Relaxed structures: Ca2ZnSi

In Ca2ZnSi, a fraction x of the Zn atoms was replaced by Cd. Every composition used one cell of 16 atoms with 4 of these sites, and the atoms and the lattice relaxed.

Ca2ZnSi (Fm-3m), relaxed in r2SCAN (VASP):
{"group": "Fm-3m", "cell": {"a": 7.216}, "sites": [["Ca", "8c", 0.25, 0.25, 0.25], ["Si", "4b", 0, 0, 0.5], ["Zn", "4a", 0, 0, 0]]}

Ca8Zn3CdSi4 (Pm-3m), relaxed in PBEsol (VASP):
{"group": "Pm-3m", "cell": {"a": 7.166}, "sites": [["Ca", "8g", 0.2527, 0.2527, 0.2527], ["Cd", "1a", 0, 0, 0], ["Si", "1b", 0.5, 0.5, 0.5], ["Si", "3d", 0, 0, 0.5], ["Zn", "3c", 0, 0.5, 0.5]]}

Ca4ZnCdSi2 (P4/mmm), relaxed in r2SCAN (VASP):
{"group": "P4/mmm", "cell": {"a": 5.156, "c": 7.293}, "sites": [["Ca", "4i", 0, 0.5, 0.2557], ["Cd", "1a", 0, 0, 0], ["Si", "1b", 0, 0, 0.5], ["Si", "1c", 0.5, 0.5, 0], ["Zn", "1d", 0.5, 0.5, 0.5]]}

Ca4ZnCdSi2 (P4/mmm), relaxed in PBEsol (VASP):
{"group": "P4/mmm", "cell": {"a": 5.092, "c": 7.207}, "sites": [["Ca", "4i", 0, 0.5, 0.2558], ["Cd", "1a", 0, 0, 0], ["Si", "1b", 0, 0, 0.5], ["Si", "1c", 0.5, 0.5, 0], ["Zn", "1d", 0.5, 0.5, 0.5]]}

Ca8ZnCd3Si4 (Pm-3m), relaxed in PBEsol (VASP):
{"group": "Pm-3m", "cell": {"a": 7.241}, "sites": [["Ca", "8g", 0.253, 0.253, 0.253], ["Cd", "3d", 0, 0, 0.5], ["Si", "1a", 0, 0, 0], ["Si", "3c", 0, 0.5, 0.5], ["Zn", "1b", 0.5, 0.5, 0.5]]}

Ca2CdSi (Fm-3m), relaxed in PBEsol (VASP):
{"group": "Fm-3m", "cell": {"a": 7.278}, "sites": [["Ca", "8c", 0.25, 0.25, 0.25], ["Cd", "4a", 0, 0, 0], ["Si", "4b", 0, 0, 0.5]]}
